Relaxed structures: SnGeSi4N8

Biaxial strain was applied to SnGeSi4N8 in the (001) plane. Positive strain is tensile. Indices refer to the conventional cell of the ordered crystal (Pm). The atoms and the rest of the lattice relaxed, so that the only stress is the imposed one.

SnGeSi4N8 (Pm), +0.8% biaxial strain in the (001) plane, relaxed in PBE (VASP):
{"group": "Pm", "cell": {"a": 7.944, "b": 3.06, "c": 7.949, "beta": 119.59}, "sites": [["Ge", "1b", 0.6034, 0.5, 0.8246], ["N", "1a", 0.2937, 0, 0.3242], ["N", "1a", 0.6718, 0, 0.3317], ["N", "1a", 0.6879, 0, 0.9797], ["N", "1a", 0.9946, 0, 0.7065], ["N", "1b", 0.339, 0.5, 0.6511], ["N", "1b", 0.3573, 0.5, 0.064], ["N", "1b", 0.6808, 0.5, 0.6388], ["N", "1b", 0.9723, 0.5, 0.304], ["Si", "1a", 0.418, 0, 0.1902], ["Si", "1a", 0.7502, 0, 0.578], ["Si", "1a", 0.8306, 0, 0.2356], ["Si", "1b", 0.2307, 0.5, 0.3983], ["Sn", "1b", 0.1697, 0.5, 0.7734]]}

SnGeSi4N8 (Pm), +1.6% biaxial strain in the (001) plane, relaxed in PBE (VASP):
{"group": "Pm", "cell": {"a": 7.924, "b": 3.085, "c": 7.975, "beta": 119.48}, "sites": [["Ge", "1b", 0.2178, 0.5, 0.8247], ["N", "1a", 0.033, 0, 0.3265], ["N", "1a", 0.2909, 0, 0.9795], ["N", "1a", 0.6609, 0, 0.3308], ["N", "1a", 0.7051, 0, 0.7018], ["N", "1b", 0.311, 0.5, 0.6517], ["N", "1b", 0.333, 0.5, 0.3039], ["N", "1b", 0.713, 0.5, 0.0653], ["N", "1b", 0.9557, 0.5, 0.6396], ["Si", "1a", 0.4061, 0, 0.2355], ["Si", "1a", 0.7761, 0, 0.1903], ["Si", "1a", 0.8261, 0, 0.5767], ["Si", "1b", 0.1692, 0.5, 0.3999], ["Sn", "1b", 0.6021, 0.5, 0.7738]]}

SnGeSi4N8 (Pm), +2.4% biaxial strain in the (001) plane, relaxed in PBE (VASP):
{"group": "Pm", "cell": {"a": 7.903, "b": 3.109, "c": 7.954, "beta": 118.78}, "sites": [["Ge", "1b", 0.2146, 0.5, 0.8249], ["N", "1a", 0.0355, 0, 0.3286], ["N", "1a", 0.2899, 0, 0.9793], ["N", "1a", 0.6619, 0, 0.3299], ["N", "1a", 0.6987, 0, 0.6975], ["N", "1b", 0.31, 0.5, 0.6523], ["N", "1b", 0.3342, 0.5, 0.3037], ["N", "1b", 0.7192, 0.5, 0.0665], ["N", "1b", 0.9534, 0.5, 0.6404], ["Si", "1a", 0.407, 0, 0.2352], ["Si", "1a", 0.78, 0, 0.1905], ["Si", "1a", 0.8243, 0, 0.5755], ["Si", "1b", 0.1707, 0.5, 0.4014], ["Sn", "1b", 0.6007, 0.5, 0.7743]]}

SnGeSi4N8 (Pm), +2.4% biaxial strain in the (001) plane, other dimensions held, relaxed in PBE (VASP):
{"group": "Pm", "cell": {"a": 8.01, "b": 3.109, "c": 8.062, "beta": 119.68}, "sites": [["Ge", "1b", 0.2172, 0.5, 0.823], ["N", "1a", 0.0346, 0, 0.3276], ["N", "1a", 0.2921, 0, 0.9782], ["N", "1a", 0.6618, 0, 0.3312], ["N", "1a", 0.699, 0, 0.6977], ["N", "1b", 0.3112, 0.5, 0.6515], ["N", "1b", 0.3325, 0.5, 0.3017], ["N", "1b", 0.7157, 0.5, 0.0672], ["N", "1b", 0.9539, 0.5, 0.6423], ["Si", "1a", 0.4064, 0, 0.2338], ["Si", "1a", 0.7781, 0, 0.1925], ["Si", "1a", 0.8239, 0, 0.5778], ["Si", "1b", 0.1711, 0.5, 0.3999], ["Sn", "1b", 0.6024, 0.5, 0.7756]]}
